Tetragonal CaAgTe2 from first principles

This crystal was built from CaAgSe2 (P4/mmm) by replacing Se by Te.

Method
The geometry is from r2SCAN (VASP, 520 eV cutoff) under symmetry constraints. Single-point runs followed with the hybrid HSE06 (VASP). Values from PBEsol (GPAW) and the machine-learned potential SevenNet-l3i5 follow a separate relaxation.

Computing times, on virtual CPUs of a shared Intel Xeon server
Method | k-points | One run
r2SCAN (VASP) | 9×9×7 | not given
r2SCAN (GPAW) | 9×9×7 | 85 s on 8 CPUs
PBEsol (GPAW) | 9×9×7 | 1.9 min on 2 CPUs
r2SCAN-L (VASP) | 9×9×7 | not given
TPSS (VASP) | 9×9×7 | not given
HSE06 (VASP) | 8×8×6 | not given
SevenNet-l3i5 | n/a | under 1 s on 1 CPU
One run is the wall time to compute the 4-atom cell from scratch, at fixed geometry with those k-points, plus any analysis of its bands, orbitals and charges, which differs between methods. HSE06 (VASP) takes its exact exchange from every second k-point along each axis.

A machine-learned potential finds that this structure, once disturbed, distorts and gains at least 75 meV per atom. The Fermi velocity is from interpolated bands, which at times puts it 10 to 20% too low. HSE06 tends to make a metal's bands too wide and its moments too large, so a GGA is often nearer to measurement. The density of states is a broadened average over interpolated bands, and can be 20% or more from the value at the Fermi level itself.

Structure
The crystal is tetragonal (P4/mmm). Its primitive cell in fractional coordinates:
a, b, c = 4.344, 4.344, 6.16 Å; α, β, γ = 90°, 90°, 90°
Ca 0.5 0.5 0.5
Te 0 0 0.5
Te 0.5 0.5 0
Ag 0 0 0

Properties
Property | Method and value
Formation energy (eV/atom) | r2SCAN gives −0.864, PBEsol gives −0.699, SevenNet-l3i5 gives −0.714
Volume per atom (Å³) | r2SCAN gives 29.06, PBEsol gives 27.59, SevenNet-l3i5 gives 29.30
Bulk modulus (GPa) | SevenNet-l3i5 gives 35
Density of states at E_F (states/eV per atom) | r2SCAN gives 0.50, HSE06 gives 0.38, PBEsol gives 0.49
Highest phonon at Γ (cm⁻¹) | SevenNet-l3i5 gives 187
Mean Fermi velocity (10⁵ m/s) | r2SCAN gives 5.1, HSE06 gives 7.1, PBEsol gives 5.3

It has no band gap in r2SCAN, and the states at the Fermi level are mainly Te p and Ag d. It has none in HSE06 either.

Stability
At 0 K, local-orbital WC in the program SIESTA finds it unstable, with imaginary vibration at the zone centre (down to 38i cm⁻¹).